Computed properties of Mg2CdPbSeTe3 (Pm)

Mg2CdPbSeTe3 was derived from Mg2Cd2SeTe3 (Pm; itself made from CdTe by substitution) by replacing 50% of the Cd by Hg in an ordered pattern, then replacing Hg by Pb.

Method
HSE06: hybrid DFT (VASP), gave the structure
r2SCAN: meta-GGA DFT (VASP), relaxed for itself
MACE-MPA-0: machine-learned potential, relaxed for itself
rSCAN: meta-GGA DFT (VASP), at the HSE06 geometry

Computing times, on virtual CPUs of a shared Intel Xeon server
Method | k-points | One run
HSE06 (VASP) | 2×4×2 | 5.6 min on 6 CPUs
r2SCAN (VASP) | 3×5×3 | 4.2 min on 2 CPUs
rSCAN (VASP) | 3×5×3 | 7.1 min on 1 CPU
r2SCANh (VASP) | 2×3×2 | 2.2 min on 4 CPUs
MACE-MPA-0 | n/a | under 1 s on 1 CPU
One run is the wall time to compute the 8-atom cell from scratch, at fixed geometry with those k-points, plus any analysis of its bands, orbitals and charges, which differs between methods. Semilocal runs correct the energies, forces and stresses of HSE06 (VASP) for a coarse k-mesh, and a single run's time leaves them out.

Spin-orbit coupling is left out of the properties listed below, though the crystal holds Pb and Te. The HSE06 k-mesh is coarse, which can put its gap about 0.05 eV off.

Properties
Property | HSE06 | r2SCAN | MACE-MPA-0 | rSCAN
Band gap (eV) | 1.77 | 1.53 | n/a | 1.46
Formation energy (eV/atom) | −0.763 | −0.785 | −0.657 | n/a
Volume per atom (Å³) | 34.15 | 33.98 | 36.07 | n/a
Harmonic-mean electron mass (m_e) | 0.266 | 0.274 | n/a | 0.266
Harmonic-mean hole mass (m_e) | 0.62 | 0.70 | n/a | 0.65

In HSE06 the gap is indirect; the valence edge is mainly Te p and Se p. Local-orbital LDA in the program SIESTA disagrees on the band gap, giving 0.99 eV.

Stability
At 0 K, MACE-MPA-0 finds almost no stiffness against one strain.

Structure
The crystal is monoclinic (Pm). Its primitive cell in POSCAR format:
Mg2CdPbSeTe3
1.0
7.9299 0 0.4661
0 4.4859 0
0.4768 0 7.7089
Mg Se Pb Cd Te
2 1 1 1 3
Direct
0.5075 0.5 0.3435
0.992 0.5 0.6471
0.4205 0 0.2139
0.0501 0 0.112
0.4794 0 0.8644
0.8706 0.5 0.3222
0.3427 0.5 0.6963
0.8372 0 0.8006

Cd has 1 Se at 2.68 and 3 Te at 2.83 to 2.87 Å.